Relaxed structures: GaAs

In GaAs, one As atom in 16 was replaced by Si, Sn or Te. All runs used one cell of 32 atoms, in which the atoms and the lattice relaxed.

Si substituting for As in GaAs (F-43m), 1 in 16, relaxed in PBE (GPAW):
{"group": "I-43m", "cell": {"a": 11.526}, "sites": [["As", "6b", 0, 0, 0.5], ["As", "24g", 0.001, 0.2497, 0.7503], ["Ga", "8c", 0.1214, 0.1214, 0.8786], ["Ga", "24g", 0.125, 0.125, 0.3744], ["Si", "2a", 0, 0, 0]]}
